Crystal record: Ru7Si2O12 (C2/c)

Ru7Si2O12 was modelled from Fe7Si2O12 (C2/c) by replacing Fe by Ru.

Method
Structure relaxed by r2SCAN in our DFT code. Also run on that structure: PBEsol+SOC (VASP). Relaxed separately: the hybrid HSE06 (our DFT code) and PBEsol (our DFT code).

Computing times, on virtual CPUs of a shared AMD EPYC server
Method | k-points | One run
r2SCAN (our DFT code) | 6×6×3 | 2.8 min on 2 CPUs
PBEsol (our DFT code) | 6×6×3 | 2.2 min on 2 CPUs
PBEsol+SOC (VASP) | 6×6×3 | not given
LAK (VASP) | 6×6×3 | not given
rMS-RPBEl (VASP) | 6×6×3 | not given
HSE06 (our DFT code) | 6×6×3 | 2.7 min on 16 CPUs
HISS (our DFT code) | 6×6×3 | 2.3 min on 16 CPUs
One run is the wall time to compute the 42-atom cell from scratch, at fixed geometry with those k-points, plus any analysis of its bands, orbitals and charges, which differs between methods.

A machine-learned potential finds that this structure, once disturbed, distorts and gains at least 10 meV per atom. HSE06 tends to make a metal's bands too wide and its moments too large, so a GGA is often nearer to measurement. The density of states is a broadened average over interpolated bands, and can be 20% or more from the value at the Fermi level itself. A review of the runs doubts the highest phonon at Γ and formation energy from r2SCAN (our DFT code), HSE06 (our DFT code) and HISS (our DFT code), as a missing or small moment may come from starting with too little spin, or none.

Structure
Monoclinic, C2/c (No. 15), with a = 8.867 Å, b = 8.111 Å, c = 12.662 Å, β = 103.8°
O 8f (0.063, 0.246, 0.5046), 8f (0.263, 0.003, 0.5146), 8f (0.092, 0.035, 0.6686), 8f (0.177, 0.251, 0.3326), 8f (0.297, 0.233, 0.1612), 8f (0.095, 0.484, 0.1628)
Si 8f (0.185, 0.135, 0.5894)
Ru 4b (0, 1/2, 0), 4c (1/4, 1/4, 0), 8f (0.073, 0.237, 0.1650), 8f (0.325, 0.483, 0.1611), 4e (0, 0.649, 1/4)

Stability
At 0 K, r2SCAN finds no imaginary vibration at the zone centre, though PBEsol finds almost no stiffness against one strain.

Properties
Method | Formation energy (eV/atom) | Volume per atom (Å³) | Density of states within 0.4 eV of E_F (states/eV per atom) | Highest phonon at Γ (cm⁻¹)
r2SCAN | −1.061 | 10.53 | 0.44 | 921
HSE06 | −1.035 | 10.40 | 0.13 | n/a
PBEsol | −0.895 | 10.35 | 0.59 | 897
PBEsol+SOC | n/a | n/a | 0.63 | n/a

It has no band gap in r2SCAN, and the states at the Fermi level are mainly Ru d. It has none in HSE06 either. PBEsol+DMFT in the program w2dynamics has no result, as it moved more charge than its fixed density allows.